Relaxed structures: HfZr2Ti3N6

Films of HfZr2Ti3N6 with (100) faces were cut to different thicknesses. Each has the bulk's composition, and bare surfaces. Indices refer to the conventional cell of the ordered crystal (C2/m). The in-plane lattice was held at the bulk's, and all atoms relaxed.

The (100) surface of HfZr2Ti3N6 (C2/m), 4.7 Å film, relaxed in PBEsol (VASP):
12
Lattice="8.7637 0 0 0 3.1033 0 0 0 16.1475" pbc="T T F"
Zr 4.209 1.552 6.472
N 2.12 1.552 6.597
N 6.853 1.552 6.587
Ti 0.052 1.552 6.842
N 4.353 0 7.99
Ti 2.21 0 8.074
Hf 6.592 0 8.074
N 0.067 0 8.158
Ti 4.368 1.552 9.306
N 2.3 1.552 9.551
N 6.331 1.552 9.561
Zr 0.212 1.552 9.675

The (100) surface of HfZr2Ti3N6 (C2/m), 9.3 Å film, relaxed in PBEsol (VASP):
24
Lattice="8.7637 0 0 0 3.1033 0 0 0 20.8011" pbc="T T F"
N 6.657 1.552 6.533
N 2.144 1.552 6.636
Zr 4.312 1.552 6.605
Ti 0.132 1.552 6.749
Hf 6.618 0 7.93
N 0.073 0 8.01
Ti 2.208 0 8.049
N 4.366 0 8.096
Zr 0.108 1.552 9.623
Ti 4.324 1.552 9.574
N 6.55 1.552 9.573
N 2.289 1.552 9.657
N 4.341 0 11.144
N 0.081 0 11.228
Ti 2.307 0 11.227
Zr 6.523 0 11.178
N 2.264 1.552 12.705
Ti 4.422 1.552 12.752
N 6.557 1.552 12.791
Hf 0.012 1.552 12.871
Ti 6.498 0 14.052
Zr 2.318 0 14.196
N 4.487 0 14.165
N 8.738 0 14.268

The (100) surface of HfZr2Ti3N6 (C2/m), 14.0 Å film, relaxed in PBEsol (VASP):
36
Lattice="8.7637 0 0 0 3.1033 0 0 0 25.4546" pbc="T T F"
N 6.654 1.552 6.538
N 2.145 1.552 6.634
Zr 4.311 1.552 6.609
Ti 0.128 1.552 6.745
Hf 6.613 0 7.934
N 0.071 0 7.988
Ti 2.212 0 8.048
N 4.369 0 8.099
Zr 0.102 1.552 9.608
N 2.29 1.552 9.639
Ti 4.333 1.552 9.588
N 6.545 1.552 9.595
N 0.074 0 11.208
Ti 2.323 0 11.201
N 4.348 0 11.162
Zr 6.509 0 11.21
N 2.265 1.552 12.637
Hf 0.038 1.552 12.727
Ti 4.42 1.552 12.727
N 6.575 1.552 12.818
N 0.003 0 14.246
Zr 2.332 0 14.245
N 4.493 0 14.292
Ti 6.517 0 14.254
N 6.55 1.552 15.815
Zr 8.738 1.552 15.846
N 2.295 1.552 15.86
Ti 4.507 1.552 15.867
N 4.472 0 17.356
Ti 6.628 0 17.407
N 0.006 0 17.466
Hf 2.227 0 17.52
Ti 8.712 1.552 18.709
Zr 4.529 1.552 18.846
N 6.696 1.552 18.82
N 2.186 1.552 18.917
